Relaxed structures: Sn2TeS6

Sheets with different numbers of (0001) layers were taken from layered Sn2TeS6, stacked as in the bulk. Indices refer to the conventional cell of the ordered crystal (P-31m). Each sheet stands free in vacuum, and its atoms and in-plane lattice relaxed.

Sn2TeS6 (P-31m), relaxed in HSE06+D3 (VASP):
{"group": "P-31m", "cell": {"a": 6.399, "c": 6.101}, "sites": [["S", "6k", 0, 0.3446, 0.2408], ["Sn", "2c", "1/3", "2/3", 0], ["Te", "1a", 0, 0, 0]]}

Sn2TeS6 (P-31m), relaxed in rVV10 (our DFT code):
{"group": "P-31m", "cell": {"a": 6.563, "c": 5.865}, "sites": [["S", "6k", 0, 0.345, 0.2581], ["Sn", "2c", "1/3", "2/3", 0], ["Te", "1a", 0, 0, 0]]}

A sheet of Sn2TeS6 (P-31m), 1 layer, relaxed in HSE06+D3 (VASP):
9
Lattice="6.3979 0 0 -3.199 5.5408 0 0 0 16.0274" pbc="T T F"
S 2.205 0 6.541
S -1.103 1.91 6.541
S 2.096 3.631 6.541
Te 0 0 8.014
Sn 3.199 1.847 8.014
Sn 0 3.694 8.014
S 4.193 0 9.486
S 1.103 1.91 9.486
S -2.096 3.631 9.486

A sheet of Sn2TeS6 (P-31m), 1 layer, relaxed in rVV10 (our DFT code):
9
Lattice="6.5364 0 0 -3.2682 5.6607 0 0 0 16.0274" pbc="T T F"
S 2.258 0 6.497
S -1.129 1.955 6.497
S 2.139 3.705 6.497
Te 0 0 8.014
Sn 3.268 1.887 8.014
Sn 0 3.774 8.014
S 4.279 0 9.53
S 1.129 1.955 9.53
S -2.139 3.705 9.53

A sheet of Sn2TeS6 (P-31m), 1 layer, relaxed in r2SCAN+D3(BJ) (our DFT code):
9
Lattice="6.4222 0 0 -3.2111 5.5618 0 0 0 16.0274" pbc="T T F"
S 2.221 0 6.527
S -1.111 1.924 6.527
S 2.1 3.638 6.527
Te 0 0 8.014
Sn 3.211 1.854 8.014
Sn 0 3.708 8.014
S 4.201 0 9.501
S 1.111 1.924 9.501
S -2.1 3.638 9.501

A sheet of Sn2TeS6 (P-31m), 2 layers, relaxed in HSE06+D3 (VASP):
18
Lattice="6.3974 0 0 -3.1987 5.5403 0 0 0 21.8928" pbc="T T F"
S 2.208 0 6.402
S -1.104 1.912 6.402
S 2.095 3.628 6.402
Te 0 0 7.874
Sn 3.199 1.847 7.874
Sn 0 3.694 7.874
S 4.196 0 9.345
S 1.101 1.906 9.345
S -2.098 3.634 9.345
S 2.201 0 12.548
S -1.101 1.906 12.548
S 2.098 3.634 12.548
Te 0 0 14.019
Sn 3.199 1.847 14.019
Sn 0 3.694 14.019
S 4.189 0 15.49
S 1.104 1.912 15.49
S -2.095 3.628 15.49

A sheet of Sn2TeS6 (P-31m), 2 layers, relaxed in rVV10 (our DFT code):
18
Lattice="6.5489 0 0 -3.2745 5.6715 0 0 0 21.8928" pbc="T T F"
S 2.275 0 6.489
S -1.137 1.97 6.489
S 2.137 3.702 6.489
Te 0 0 8.001
Sn 3.274 1.891 8.001
Sn 0 3.781 8.001
S 4.301 0 9.52
S 1.124 1.947 9.52
S -2.15 3.725 9.52
S 2.248 0 12.373
S -1.124 1.947 12.373
S 2.15 3.725 12.373
Te 0 0 13.892
Sn 3.274 1.891 13.892
Sn 0 3.781 13.892
S 4.274 0 15.404
S 1.137 1.97 15.404
S -2.137 3.702 15.404

A sheet of Sn2TeS6 (P-31m), 2 layers, relaxed in r2SCAN+D3(BJ) (our DFT code):
18
Lattice="6.423 0 0 -3.2115 5.5625 0 0 0 21.8928" pbc="T T F"
S 2.229 0 6.466
S -1.114 1.93 6.466
S 2.097 3.632 6.466
Te 0 0 7.95
Sn 3.211 1.854 7.952
Sn 0 3.708 7.952
S 4.21 0 9.438
S 1.106 1.916 9.438
S -2.105 3.646 9.438
S 2.213 0 12.455
S -1.106 1.916 12.455
S 2.105 3.646 12.455
Te 0 0 13.942
Sn 3.211 1.854 13.941
Sn 0 3.708 13.941
S 4.194 0 15.427
S 1.114 1.93 15.427
S -2.097 3.632 15.427

A sheet of Sn2TeS6 (P-31m), 4 layers, relaxed in HSE06+D3 (VASP):
36
Lattice="6.3973 0 0 -3.1986 5.5402 0 0 0 33.6237" pbc="T T F"
S 2.209 0 6.131
S -1.104 1.913 6.131
S 2.094 3.627 6.131
Te 0 0 7.604
Sn 3.199 1.847 7.601
Sn 0 3.693 7.601
S 4.196 0 9.073
S 1.1 1.906 9.073
S -2.098 3.634 9.073
S 2.204 0 12.279
S -1.102 1.908 12.279
S 2.097 3.632 12.279
Sn 3.199 1.847 13.749
Sn 0 3.693 13.749
Te 0 0 13.75
S 4.192 0 15.219
S 1.102 1.91 15.219
S -2.096 3.631 15.219
S 2.205 0 18.405
S -1.102 1.91 18.405
S 2.096 3.631 18.405
Te 0 0 19.874
Sn 3.199 1.847 19.875
Sn 0 3.693 19.875
S 4.194 0 21.345
S 1.102 1.908 21.345
S -2.097 3.632 21.345
S 2.201 0 24.55
S -1.1 1.906 24.55
S 2.098 3.634 24.55
Te 0 0 26.02
Sn 3.199 1.847 26.022
Sn 0 3.693 26.022
S 4.189 0 27.493
S 1.104 1.913 27.493
S -2.094 3.627 27.493

A sheet of Sn2TeS6 (P-31m), 4 layers, relaxed in rVV10 (our DFT code):
36
Lattice="6.558 0 0 -3.279 5.6794 0 0 0 33.6237" pbc="T T F"
S 2.282 0 6.518
S -1.141 1.976 6.518
S 2.138 3.703 6.518
Te 0 0 8.025
Sn 3.279 1.893 8.029
Sn 0 3.786 8.029
S 4.311 0 9.545
S 1.124 1.946 9.545
S -2.155 3.733 9.545
S 2.265 0 12.373
S -1.132 1.962 12.373
S 2.146 3.718 12.373
Te 0 0 13.886
Sn 3.279 1.893 13.887
Sn 0 3.786 13.887
S 4.298 0 15.401
S 1.13 1.957 15.401
S -2.149 3.722 15.401
S 2.26 0 18.223
S -1.13 1.957 18.223
S 2.149 3.722 18.223
Te 0 0 19.738
Sn 3.279 1.893 19.737
Sn 0 3.786 19.737
S 4.293 0 21.251
S 1.132 1.962 21.251
S -2.146 3.718 21.251
S 2.247 0 24.079
S -1.124 1.946 24.079
S 2.155 3.733 24.079
Te 0 0 25.598
Sn 3.279 1.893 25.595
Sn 0 3.786 25.595
S 4.276 0 27.106
S 1.141 1.976 27.106
S -2.138 3.703 27.106
